Computed properties of TaNbBi2P2 (Cm)

This crystal was built from TaNbAs2P2 (Cm; itself made from NbAs2 by substitution) by replacing As by Bi.

The geometry is from r2SCAN (our DFT code, 500 eV cutoff) under symmetry constraints. Values from PBEsol (VASP) and r2SCAN+rVV10 (our DFT code) follow a separate relaxation.

Computing times, on virtual CPUs of a shared Intel Xeon (Granite Rapids) server
Method | k-points | One run
r2SCAN (our DFT code) | 12×12×6 | 4.7 min on 2 CPUs
r2SCAN (VASP) | 12×12×6 | not given
PBEsol (VASP) | 12×12×6 | not given
r2SCAN+rVV10 (our DFT code) | 12×12×6 | 1.7 min on 2 CPUs
HSE06 (our DFT code) | 7×7×3 | 7.1 min on 2 CPUs
One run is the wall time to compute the 6-atom cell from scratch, at fixed geometry with those k-points, plus any analysis of its bands, orbitals and charges, which differs between methods.

An atom moved by 1.3 Å as the cell relaxed, so its bonds may not be those that it was built with. The cell's proportions changed by 71% as it relaxed. A machine-learned potential finds that this structure, once disturbed, distorts and gains at least 15 meV per atom. The density of states is a broadened average over interpolated bands, and can be 20% or more from the value at the Fermi level itself. The formation energy's elemental references include orthorhombic P.

data_TaNbBi2P2
_symmetry_space_group_name_H-M 'Cm'
_symmetry_Int_Tables_number 8
_cell_length_a 8.652
_cell_length_b 3.297
_cell_length_c 9.556
_cell_angle_alpha 90
_cell_angle_beta 93
_cell_angle_gamma 90
loop_
_atom_site_label
_atom_site_fract_x
_atom_site_fract_y
_atom_site_fract_z
P1 0.3645 0 0.0667
P2 0.6361 0 0.9337
Bi1 0.2045 0 0.6653
Bi2 0.7941 0 0.335
Nb1 0.9215 0 0.865
Ta1 0.0793 0 0.1342

Property | Method and value
Formation energy (eV/atom) | r2SCAN gives −0.337, PBEsol gives −0.365, r2SCAN+rVV10 gives −0.346
Volume per atom (Å³) | r2SCAN gives 22.69, PBEsol gives 21.83, r2SCAN+rVV10 gives 22.19
Density of states at E_F (states/eV per atom) | r2SCAN gives 0.35, PBEsol gives 0.38, r2SCAN+rVV10 gives 0.35

It has no band gap in r2SCAN, and the states at the Fermi level are mainly Bi p, Nb d and Ta d. The machine-learned potential MACE-MPA-0 has no result, as it relaxes the crystal to another structure.